Ti7Ni6 (R-3m)

The starting structure is a calculated one from the Open Quantum Materials Database.

We optimised the atoms and lattice with plane-wave r2SCAN in our DFT code, keeping the symmetry. We then ran the hybrid HSE06 (our DFT code) on the result. For comparison we relaxed it with PBEsol (our DFT code) and the machine-learned potential SevenNet-l3i5.

Computing times, on virtual CPUs of a shared AMD EPYC server
Method | k-points | One run
r2SCAN (our DFT code) | 7×7×7 | 65 s on 1 CPU
r2SCAN (VASP) | 7×7×7 | not given
PBEsol (our DFT code) | 7×7×7 | 42 s on 1 CPU
r2SCAN (our DFT code, second run) | 7×7×7 | 61 s on 1 CPU
HSE06 (our DFT code) | 7×7×7 | 53 s on 16 CPUs
HISS (our DFT code) | 7×7×7 | 62 s on 16 CPUs
SevenNet-l3i5 | n/a | under 1 s on 1 CPU
One run is the wall time to compute the 13-atom cell from scratch, at fixed geometry with those k-points, plus any analysis of its bands, orbitals and charges, which differs between methods.

The properties listed below are for a state with no moment on Ni. HSE06 tends to make a metal's bands too wide and its moments too large, so a GGA is often nearer to measurement. The density of states is a broadened average over interpolated bands, and can be 20% or more from the value at the Fermi level itself.

The crystal is trigonal (R-3m). Its primitive cell in extended XYZ format, in Å:
13
Lattice="4.8345 0 0 -2.4172 -4.1868 0 0 2.7912 -8.6419" pbc="T T T"
Ti 0 0 0
Ti 2.417 -1.396 -4.335
Ti 0 0 -4.307
Ti 2.417 1.396 -8.324
Ti 0 -2.791 -0.318
Ti 2.417 1.396 -5.597
Ti 0 -2.791 -3.045
Ni 1.188 -0.686 -6.637
Ni 1.229 -0.71 -2.005
Ni 0 1.372 -6.637
Ni 2.417 -2.768 -2.005
Ni -1.188 -0.686 -6.637
Ni 3.606 -0.71 -2.005

At 0 K, PBEsol finds no imaginary vibration at the zone centre.

Property | r2SCAN | HSE06 | PBEsol | SevenNet-l3i5
Formation energy (eV/atom) | −0.353 | n/a | −0.389 | −0.376
Volume per atom (Å³) | 13.46 | n/a | 13.19 | 13.61
Bulk modulus (GPa) | n/a | n/a | 169 | 161
Density of states within 0.4 eV of E_F (states/eV per atom) | 1.15 | 0.88 | 1.20 | n/a
Shear modulus (GPa) | n/a | n/a | 77 | 37
Debye temperature from elasticity (K) | n/a | n/a | 478 | 337

It has no band gap in r2SCAN, and the states at the Fermi level are mainly Ti d and Ni d. It has none in HSE06 or HISS either.